CrPt12Sn3 (P4/mmm)

CrPt12Sn3 was modelled from CrNi12Sn3 (P4/mmm) by replacing Ni by Pt.

We optimised the atoms and lattice with plane-wave PBEsol in VASP, keeping the symmetry. For comparison we relaxed it with the machine-learned potential SevenNet-l3i5.

Computing times, on virtual CPUs of a shared Intel Xeon server
Method | k-points | One run
PBEsol (VASP) | 9×9×2 | not given
r2SCAN (VASP) | 9×9×2 | not given
SevenNet-l3i5 | n/a | 1 s on 1 CPU
PBEsol+DMFT (w2dynamics) | 10×10×2 | 17 min on 8 CPUs
One run is the wall time to compute the 16-atom cell from scratch, at fixed geometry with those k-points, plus any analysis of its bands, orbitals and charges, which differs between methods. DMFT's k-points and times are for primitive cells, which can have fewer atoms, and one run covers its bands and all the iterations of its loop.

The density of states is a broadened average over interpolated bands, and can be 20% or more from the value at the Fermi level itself. The spins were started parallel, and another order may lie lower.

{"space_group": "P4/mmm (No. 123)", "abc_angstrom": [3.968, 3.968, 15.918], "angles": [90, 90, 90], "sites": [["Cr", "1a", 0, 0, 0], ["Pt", "1c", 0.5, 0.5, 0], ["Pt", "1d", 0.5, 0.5, 0.5], ["Pt", "2h", 0.5, 0.5, 0.2459], ["Pt", "4i", 0, 0.5, 0.1174], ["Pt", "4i", 0, 0.5, 0.3725], ["Sn", "1b", 0, 0, 0.5], ["Sn", "2g", 0, 0, 0.244]]}

At 0 K, SevenNet-l3i5 finds no imaginary vibration in a supercell of 64 atoms.

Property | PBEsol | SevenNet-l3i5
Formation energy (eV/atom) | −0.339 | −0.365
Spin moment per atom (μB) | 0.18 | n/a
Volume per atom (Å³) | 15.67 | 16.40
Bulk modulus (GPa) | n/a | 205
Density of states within 0.4 eV of E_F (states/eV per atom) | 0.66 | n/a

It has no band gap in PBEsol, and the states at the Fermi level are mainly Pt d and Cr d. Dynamical mean-field theory (PBEsol+DMFT in w2dynamics; U = 4.5 eV and J = 0.7 eV on Cr d) describes the paramagnet at 600 K. Such results depend on U and J. The paramagnet is a metal whose carriers scatter strongly off the large moments of Cr, so no mass enhancement is given. It has unscreened d moments of up to 3.7 μB.